Computed properties of Hf2Sn3S7Se3 (P3m1)

The starting structure is that of SnS2 (P-3m1), with 2/5 of the Sn replaced by Hf and 3/10 of the S replaced by Se in one ordered arrangement.

How was it computed?
PBE+D3(BJ): plane-wave DFT (VASP), gave the structure
PET-OMAD-S+D3(BJ): machine-learned potential, relaxed for itself

Computing times, on virtual CPUs of a shared server
Method | k-points | One run
PBE+D3(BJ) (VASP) | 8×8×1 | 94 s on 4 CPUs
SCAN (VASP) | 8×8×1 | 15 min on 4 CPUs
PET-OMAD-S+D3(BJ) | n/a | under 1 s on 1 CPU
One run is the wall time to compute the 15-atom cell from scratch, at fixed geometry with those k-points, plus any analysis of its bands, orbitals and charges, which differs between methods.

The formation energy's elemental references include the S8 molecule.

What does the calculation predict?
Formation energy (eV/atom): PBE+D3(BJ) gives −0.917, PET-OMAD-S+D3(BJ) gives −0.947
Bulk modulus (GPa): PET-OMAD-S+D3(BJ) gives 45

What is known of its stability?
At 0 K, PET-OMAD-S+D3(BJ) finds no imaginary vibration in a supercell of 60 atoms.

Where are the atoms?
Trigonal, P3m1 (No. 156), with a = 3.684 Å, c = 29.401 Å
S 1b (1/3, 2/3, 0.0566), 1c (2/3, 1/3, 0.1534), 1b (1/3, 2/3, 0.2496), 1b (1/3, 2/3, 0.4506), 1c (2/3, 1/3, 0.5477), 1b (1/3, 2/3, 0.6478), 1c (2/3, 1/3, 0.7434)
Se 1c (2/3, 1/3, 0.3483), 1b (1/3, 2/3, 0.8495), 1c (2/3, 1/3, 0.9505)
Sn 1a (0, 0, 0.0063), 1a (0, 0, 0.5977), 1a (0, 0, 0.7937)
Hf 1a (0, 0, 0.2015), 1a (0, 0, 0.4034)